Orthorhombic Mn3Al4 from first principles

Mn3Al4 was derived from Mn3B4 (Immm) by replacing B by Al.

Method
PBEsol: plane-wave DFT (VASP), gave the structure
MACE-MPA-0: machine-learned potential, relaxed for itself
r2SCAN: meta-GGA DFT (VASP), at the PBEsol geometry

Computing times, on virtual CPUs of a shared Intel Xeon server
Method | k-points | One run
PBEsol (VASP) | 10×10×10 | not given
r2SCAN (VASP) | 10×10×10 | not given
MACE-MPA-0 | n/a | under 1 s on 1 CPU
PBEsol+DMFT (w2dynamics) | 14×14×14 | 13 min on 8 CPUs
One run is the wall time to compute the 7-atom cell from scratch, at fixed geometry with those k-points, plus any analysis of its bands, orbitals and charges, which differs between methods. DMFT's k-points and times are for primitive cells, which can have fewer atoms, and one run covers its bands and all the iterations of its loop.

The cell's proportions changed by 52% as it relaxed. A machine-learned potential finds that this structure, once disturbed, distorts and gains at least 67 meV per atom. The formation energy's elemental references include antiferromagnetic fcc Mn. The density of states is a broadened average over interpolated bands, and can be 20% or more from the value at the Fermi level itself. The spins were started parallel, and another order may lie lower.

Structure
The crystal is orthorhombic, Immm (No. 71), with a = 2.662 Å, b = 4.078 Å, c = 17.346 Å. Its sites are Al 4i (0, 0, 0.4289), 4j (1/2, 0, 0.1578); Mn 2a (0, 0, 0), 4j (0, 1/2, 0.2018).

Properties
Method | Formation energy (eV/atom) | Spin moment per atom (μB) | Volume per atom (Å³) | Density of states at E_F (states/eV per atom)
PBEsol | −0.053 | 0.94 | 13.45 | 0.72
MACE-MPA-0 | −0.148 | n/a | 13.84 | n/a
r2SCAN | n/a | 1.24 | n/a | 0.40

It has no band gap in PBEsol, and the states at the Fermi level are mainly Mn d. Dynamical mean-field theory (PBEsol+DMFT in w2dynamics; U = 6 eV and J = 0.76 eV on Mn d) describes the paramagnet at 600 K. Such results depend on U and J. The paramagnet is a bad metal, in which d electrons of Mn scatter too strongly to form quasiparticles, so it has no mass enhancement. It has unscreened d moments of up to 2.3 μB.

Stability
At 0 K, MACE-MPA-0 finds a vibration that is very soft or unstable.